Relaxed structures: Mg4NPCl2

In Mg4NPCl2, every P atom was replaced by As or Sb. Each began in the structure of Mg4NPCl2, and the atoms and the lattice relaxed within its symmetry.

Mg4NAsCl2 (I-4m2), held on the lattice of Mg4NPCl2, relaxed in PBEsol (VASP):
{"group": "I-4m2", "cell": {"a": 4.918, "c": 11.225}, "sites": [["As", "2a", 0, 0, 0], ["Cl", "2b", 0, 0, 0.5], ["Cl", "2c", 0, 0.5, 0.25], ["Mg", "4e", 0, 0, 0.2317], ["Mg", "4f", 0, 0.5, 0.5695], ["N", "2d", 0, 0.5, 0.75]]}
